Relaxed structures: CaZn3O4

A uniaxial stress strained CaZn3O4 along [11-20]. Positive strain is tensile. Indices refer to the conventional cell of the ordered crystal (R3m). The atoms and the rest of the lattice relaxed, so that the only stress is the imposed one.

CaZn3O4 (R3m), relaxed in PBEsol:
{"group": "R3m", "cell": {"a": 3.318, "c": 32.661}, "sites": [["Ca", "3a", 0, 0, 0.7497], ["O", "3a", 0, 0, 0.0551], ["O", "3a", 0, 0, 0.3103], ["O", "3a", 0, 0, 0.5651], ["O", "3a", 0, 0, 0.819], ["Zn", "3a", 0, 0, 0.2501], ["Zn", "3a", 0, 0, 0.5051], ["Zn", "3a", 0, 0, 0.9955]]}

CaZn3O4 (R3m), -1.2% uniaxial strain along [11-20], relaxed in PBEsol:
{"group": "Cm", "cell": {"a": 5.787, "b": 3.278, "c": 11.045, "beta": 99.0}, "sites": [["Ca", "2a", 0.2473, 0.5, 0.2495], ["O", "2a", 0.0519, 0, 0.165], ["O", "2a", 0.0654, 0.5, 0.6952], ["O", "2a", 0.309, 0, 0.9306], ["O", "2a", 0.3216, 0.5, 0.4568], ["Zn", "2a", 0.008, 0.5, 0.5155], ["Zn", "2a", 0.2515, 0, 0.7506], ["Zn", "2a", 0.4954, 0.5, 0.9868]]}

CaZn3O4 (R3m), -2.4% uniaxial strain along [11-20], relaxed in PBEsol:
{"group": "Cm", "cell": {"a": 5.764, "b": 3.238, "c": 11.001, "beta": 95.5}, "sites": [["Ca", "2a", 0.2048, 0.5, 0.2531], ["O", "2a", 0.0166, 0, 0.1654], ["O", "2a", 0.0813, 0.5, 0.6935], ["O", "2a", 0.2989, 0, 0.93], ["O", "2a", 0.364, 0.5, 0.4518], ["Zn", "2a", 0.0417, 0.5, 0.5157], ["Zn", "2a", 0.2624, 0, 0.7516], ["Zn", "2a", 0.4802, 0.5, 0.9888]]}

CaZn3O4 (R3m), -3.6% uniaxial strain along [11-20], relaxed in PBEsol:
{"group": "Cm", "cell": {"a": 5.691, "b": 3.198, "c": 11.027, "beta": 92.56}, "sites": [["Ca", "2a", 0.1647, 0.5, 0.2592], ["O", "2a", 0.0961, 0.5, 0.6908], ["O", "2a", 0.291, 0, 0.929], ["O", "2a", 0.4026, 0.5, 0.4427], ["O", "2a", 0.4857, 0.5, 0.1662], ["Zn", "2a", 0.071, 0.5, 0.516], ["Zn", "2a", 0.2719, 0, 0.7536], ["Zn", "2a", 0.467, 0.5, 0.9925]]}

CaZn3O4 (R3m), -3.6% uniaxial strain along [11-20], other dimensions held, relaxed in PBEsol:
{"group": "Cm", "cell": {"a": 5.746, "b": 3.198, "c": 11.054, "beta": 99.98}, "sites": [["Ca", "2a", 0.3863, 0.5, 0.2653], ["O", "2a", 0.0173, 0.5, 0.6864], ["O", "2a", 0.1802, 0, 0.1691], ["O", "2a", 0.1849, 0.5, 0.4366], ["O", "2a", 0.3445, 0, 0.9288], ["Zn", "2a", 0.0404, 0, 0.9972], ["Zn", "2a", 0.2128, 0, 0.7543], ["Zn", "2a", 0.3836, 0, 0.5124]]}
